Relaxed structures: LiCd2AlSe4

One point defect at a time was put into LiCd2AlSe4: Al vacancy; Se vacancy; Li-on-Cd antisite (site 2 of 2). The perfect cell has 40 atoms. Its lattice was held, and the atoms relaxed.

LiCd2AlSe4 (I-4), relaxed in PBEsol:
{"group": "I-4", "cell": {"a": 5.845, "c": 11.795}, "sites": [["Al", "2c", 0, 0.5, 0.25], ["Cd", "2b", 0, 0, 0.5], ["Cd", "2d", 0, 0.5, 0.75], ["Li", "2a", 0, 0, 0], ["Se", "8g", 0.2222, 0.7419, 0.1278]]}

A neutral Al vacancy in LiCd2AlSe4 (I-4), 40-atom cell, spin-polarized, relaxed in PBEsol:
39
Lattice="2.9226 -8.7679 5.8976 8.7679 2.9226 5.8976 -8.7679 -2.9226 5.8976" pbc="T T T"
Al 0.067 -2.909 2.913
Cd 2.894 0.023 2.925
Se -4.48 -1.657 4.247
Se -1.396 -4.189 4.322
Se 1.466 -1.628 4.402
Li -2.991 -2.912 5.751
Li 2.824 -8.604 5.933
Cd -0.084 -5.792 5.925
Li 2.963 -2.985 5.886
Cd 5.837 -0.045 5.952
Cd 0.132 -0.11 6.109
Se -1.76 -1.429 7.34
Se 4.15 -1.38 7.322
Se 4.276 -7.176 7.367
Se -4.225 -4.386 7.361
Se 1.589 -4.438 7.431
Se 7.528 1.42 7.37
Se -1.565 -7.303 7.485
Se 1.696 0.523 8.321
Cd 5.816 -2.773 8.674
Al -2.961 -5.864 8.804
Al 2.953 -5.835 8.848
Cd -0.165 -2.97 8.769
Cd 0.11 -8.826 9.014
Se 1.195 -1.081 10.066
Se -4.33 -7.218 10.232
Se 4.322 -4.401 10.209
Se 7.349 -7.168 10.289
Se -1.544 -4.59 10.278
Se 10.052 -4.508 10.284
Se 1.709 -7.193 10.404
Li 6.024 -5.542 11.567
Cd -2.757 -8.785 11.702
Cd 2.905 -2.746 11.651
Li 0.081 -5.834 11.761
Se 1.425 -4.294 13.246
Se -1.288 -7.292 13.273
Al -0.075 -8.757 14.718
Cd 2.957 -5.986 14.768

A neutral Se vacancy in LiCd2AlSe4 (I-4), 40-atom cell, relaxed in PBEsol:
39
Lattice="2.9226 -8.7679 5.8976 8.7679 2.9226 5.8976 -8.7679 -2.9226 5.8976" pbc="T T T"
Al 0.025 -2.938 2.896
Cd 2.974 -0.036 2.899
Se -1.381 -4.243 4.359
Se 1.418 -1.626 4.362
Se -4.465 -1.737 4.461
Li 2.854 -8.75 5.938
Cd 0.017 -5.818 5.944
Li 2.898 -2.97 5.89
Cd -0.015 -0.056 5.92
Cd 5.809 -0.05 5.876
Li -2.812 -2.938 6.01
Se -4.345 -4.493 7.228
Se -1.633 -7.27 7.395
Se 4.227 -7.267 7.401
Se 4.24 -1.514 7.445
Se 7.412 1.393 7.402
Se 1.611 -4.407 7.498
Se -1.444 -1.485 7.615
Al -2.948 -5.772 8.75
Cd -0.065 -8.808 8.877
Al 2.924 -5.867 8.871
Cd 5.88 -3.04 8.9
Al 2.924 -0.196 8.946
Cd 0.407 -2.676 9.193
Se -4.307 -7.108 10.241
Se -1.493 -4.463 10.192
Se 1.494 -7.195 10.308
Se 7.325 -7.139 10.297
Se 10.223 -4.475 10.265
Se 4.232 -4.508 10.361
Cd 2.561 -2.538 11.234
Cd -2.938 -8.755 11.774
Li -0.032 -5.797 11.772
Li 5.762 -5.892 11.857
Se 1.361 -4.186 13.135
Se -1.251 -7.407 13.295
Se 4.535 -7.503 13.445
Cd 2.91 -5.737 14.64
Al 0.047 -8.791 14.782

A neutral Se vacancy in LiCd2AlSe4 (I-4), 40-atom cell, relaxed in r2SCAN:
39
Lattice="2.9473 -8.8418 5.9194 8.8418 2.9473 5.9194 -8.8418 -2.9473 5.9194" pbc="T T T"
Al 0.01 -2.976 2.925
Cd 2.998 -0.048 2.912
Se -1.39 -4.275 4.391
Se 1.413 -1.656 4.37
Se -4.49 -1.717 4.468
Li 2.906 -2.997 5.917
Cd -0.043 -0.087 5.929
Cd 5.9 -0.061 5.853
Li 2.874 -8.839 5.98
Cd 0.024 -5.872 5.979
Li -2.851 -2.991 6.053
Se -4.389 -4.568 7.276
Se -1.662 -7.328 7.427
Se 4.256 -7.328 7.437
Se 7.481 1.38 7.444
Se 1.625 -4.454 7.533
Se 4.286 -1.501 7.459
Se -1.466 -1.503 7.653
Al -2.982 -5.838 8.789
Al 3.079 0.002 8.814
Cd -0.031 -8.843 8.892
Al 2.953 -5.907 8.888
Cd 5.937 -3.059 8.955
Cd 0.457 -2.65 9.291
Se -1.512 -4.539 10.198
Se -4.347 -7.166 10.284
Se 1.534 -7.236 10.336
Se 7.405 -7.205 10.32
Se 10.289 -4.557 10.316
Se 4.261 -4.554 10.375
Cd 2.524 -2.62 11.325
Cd -2.979 -8.814 11.837
Li -0.046 -5.863 11.806
Li 5.825 -5.914 11.855
Se 1.325 -4.27 13.245
Se -1.258 -7.482 13.362
Se 4.552 -7.519 13.445
Cd 2.906 -5.792 14.749
Al 0.05 -8.88 14.829

A neutral Li-on-Cd antisite (site 2 of 2) in LiCd2AlSe4 (I-4), 40-atom cell, relaxed in PBEsol:
{"group": "I-4", "cell": {"a": 13.07, "c": 11.795}, "sites": [["Al", "2c", 0, 0.5, 0.25], ["Al", "8g", 0.0996, 0.2007, 0.7518], ["Cd", "2a", 0, 0, 0], ["Cd", "8g", 0.1008, 0.2004, 0.2506], ["Cd", "8g", 0.1016, 0.6958, 0.5041], ["Li", "2b", 0, 0, 0.5], ["Li", "2d", 0, 0.5, 0.75], ["Li", "8g", 0.0972, 0.6995, 0.9966], ["Se", "8g", 0.0375, 0.852, 0.6275], ["Se", "8g", 0.0465, 0.3411, 0.865], ["Se", "8g", 0.0518, 0.3628, 0.3733], ["Se", "8g", 0.0614, 0.847, 0.1278], ["Se", "8g", 0.2376, 0.2508, 0.6273]]}

A neutral Li-on-Cd antisite (site 2 of 2) in LiCd2AlSe4 (I-4), 40-atom cell, relaxed in r2SCAN:
{"group": "I-4", "cell": {"a": 13.181, "c": 11.839}, "sites": [["Al", "2c", 0, 0.5, 0.25], ["Al", "8g", 0.0997, 0.2007, 0.7516], ["Cd", "2a", 0, 0, 0], ["Cd", "8g", 0.1005, 0.2003, 0.2505], ["Cd", "8g", 0.1014, 0.696, 0.5043], ["Li", "2b", 0, 0, 0.5], ["Li", "2d", 0, 0.5, 0.75], ["Li", "8g", 0.0976, 0.6992, 0.9967], ["Se", "8g", 0.0365, 0.8517, 0.6285], ["Se", "8g", 0.0472, 0.3397, 0.8646], ["Se", "8g", 0.0511, 0.3637, 0.3723], ["Se", "8g", 0.0626, 0.8475, 0.1284], ["Se", "8g", 0.2369, 0.2503, 0.6282]]}
